Relaxed structures: CuGaTe2

One point defect at a time was put into CuGaTe2: Cu vacancy; Ga interstitial. The perfect cell has 32 atoms. Its lattice was held, and the atoms relaxed.

A neutral Cu vacancy in CuGaTe2 (I-42d), 32-atom cell, relaxed in r2SCAN (VASP):
{"group": "I-4", "cell": {"a": 8.531, "c": 24.041}, "sites": [["Cu", "2a", 0, 0, 0], ["Cu", "2c", 0, 0.5, 0.25], ["Cu", "2d", 0, 0.5, 0.75], ["Cu", "8g", 0.2431, 0.7514, 0.6231], ["Ga", "4e", 0, 0, 0.2499], ["Ga", "4f", 0, 0.5, 0.5036], ["Ga", "8g", 0.2458, 0.2525, 0.6234], ["Te", "8g", 0.0022, 0.7649, 0.5594], ["Te", "8g", 0.0047, 0.2557, 0.313], ["Te", "8g", 0.0068, 0.7539, 0.0623], ["Te", "8g", 0.0081, 0.2562, 0.8131]]}

A neutral Cu vacancy in CuGaTe2 (I-42d), 32-atom cell, relaxed in PBEsol (GPAW):
{"group": "I-4", "cell": {"a": 8.468, "c": 23.921}, "sites": [["Cu", "2a", 0, 0, 0], ["Cu", "2c", 0, 0.5, 0.25], ["Cu", "2d", 0, 0.5, 0.75], ["Cu", "8g", 0.2419, 0.7519, 0.6226], ["Ga", "4e", 0, 0, 0.2494], ["Ga", "4f", 0, 0.5, 0.5037], ["Ga", "8g", 0.2452, 0.2518, 0.6233], ["Te", "8g", 0.0034, 0.77, 0.5582], ["Te", "8g", 0.0068, 0.2572, 0.3129], ["Te", "8g", 0.0086, 0.7554, 0.0623], ["Te", "8g", 0.0101, 0.2587, 0.8135]]}

A neutral Ga interstitial in CuGaTe2 (I-42d), 32-atom cell, relaxed in r2SCAN (VASP):
33
Lattice="6.0322 -6.0322 0 6.0322 6.0322 0 -6.0322 0 12.0205" pbc="T T T"
Te 1.36 -1.551 1.355
Te 7.42 -1.551 1.351
Te 4.529 1.469 1.433
Te 4.543 -4.577 1.454
Cu 5.964 -3.043 2.95
Ga 2.944 -0.095 2.857
Cu 5.975 3.009 2.87
Ga 8.954 0.024 3.032
Ga 7.495 -1.693 4.462
Te 4.365 -1.613 4.452
Te 1.462 1.419 4.462
Te 7.495 1.769 4.462
Te 4.592 4.419 4.473
Ga 6.036 0.024 5.893
Cu 2.993 2.989 5.975
Cu 2.982 -3.023 6.055
Ga -0.019 -0.095 6.067
Te -1.604 1.469 7.491
Te 4.414 1.455 7.47
Te 1.565 -1.551 7.569
Te 1.537 4.481 7.574
Ga -0.055 -3.079 8.977
Cu -3.016 -0.039 8.995
Cu 3.013 -0.028 9.006
Ga -0.022 2.938 9.023
Te 1.445 -4.674 10.444
Te -1.554 -1.507 10.472
Te 4.478 -1.51 10.472
Te 1.479 1.358 10.501
Ga 2.947 -3.094 11.922
Cu 5.944 -0.028 11.939
Cu -0.092 -0.039 11.95
Ga 2.98 2.954 11.968

A neutral Ga interstitial in CuGaTe2 (I-42d), 32-atom cell, relaxed in PBEsol (GPAW):
33
Lattice="5.9877 -5.9877 0 5.9877 5.9877 0 -5.9877 0 11.9604" pbc="T T T"
Te 4.551 -4.524 1.421
Te 1.333 -1.542 1.366
Te 7.353 -1.532 1.361
Te 4.526 1.462 1.432
Ga 2.938 -0.091 2.847
Cu 5.931 -3.031 2.936
Cu 5.947 2.976 2.874
Ga 8.934 0.033 2.97
Ga 7.439 -1.658 4.44
Te 4.348 -1.629 4.439
Te 1.452 1.416 4.44
Te 7.439 1.714 4.44
Te 4.543 4.359 4.441
Ga 5.945 0.033 5.91
Cu 2.96 2.957 5.944
Cu 2.944 -3.012 6.006
Ga -0.035 -0.091 6.032
Te -1.623 1.462 7.448
Te 1.57 -1.542 7.513
Te 4.34 1.464 7.459
Te 1.537 4.456 7.519
Ga -0.043 -3.048 8.943
Cu -2.995 -0.036 8.943
Cu 2.977 -0.034 8.964
Ga -0.031 2.918 8.97
Te 1.443 -4.66 10.396
Te -1.542 -1.468 10.42
Te 4.445 -1.474 10.42
Te 1.46 1.327 10.444
Ga 2.934 -3.07 11.87
Cu -0.089 -0.036 11.897
Cu 5.914 -0.034 11.876
Ga 2.946 2.94 11.897
